Crystal record: Hf5ZrC2N4 (P-3m1)

Hf5ZrC2N4 was derived from Hf5TiC2N4 (P-3m1; itself made from HfN by substitution) by replacing Ti by Zr.

We optimised the atoms and lattice with plane-wave PBEsol in VASP, keeping the symmetry. For comparison we relaxed it with the machine-learned potential MACE-MPA-0.

Computing times, on virtual CPUs of a shared server
Method | k-points | One run
PBEsol (VASP) | 11×11×2 | not given
r2SCAN (GPAW) | 11×11×2 | 13 min on 8 CPUs
MACE-MPA-0 | n/a | under 1 s on 1 CPU
One run is the wall time to compute the 12-atom cell from scratch, at fixed geometry with those k-points, plus any analysis of its bands, orbitals and charges, which differs between methods.

The density of states is a broadened average over interpolated bands, and can be 20% or more from the value at the Fermi level itself. The formation energy's elemental references include diamond-cubic C.

Trigonal, P-3m1 (No. 164), with a = 3.217 Å, c = 15.703 Å
C 2d (2/3, 1/3, 0.0890)
N 2c (0, 0, 0.2560), 2d (1/3, 2/3, 0.4176)
Zr 1a (0, 0, 0)
Hf 2d (1/3, 2/3, 0.1683), 2d (2/3, 1/3, 0.3370), 1b (0, 0, 1/2)

Property | Method and value
Formation energy (eV/atom) | PBEsol gives −1.665, MACE-MPA-0 gives −1.550
Volume per atom (Å³) | PBEsol gives 11.73, MACE-MPA-0 gives 12.09
Bulk modulus (GPa) | MACE-MPA-0 gives 273
Density of states within 0.4 eV of E_F (states/eV per atom) | PBEsol gives 0.26

It has no band gap in PBEsol, and the states at the Fermi level are mainly Hf d.

At 0 K, MACE-MPA-0 finds no imaginary vibration in a supercell of 48 atoms.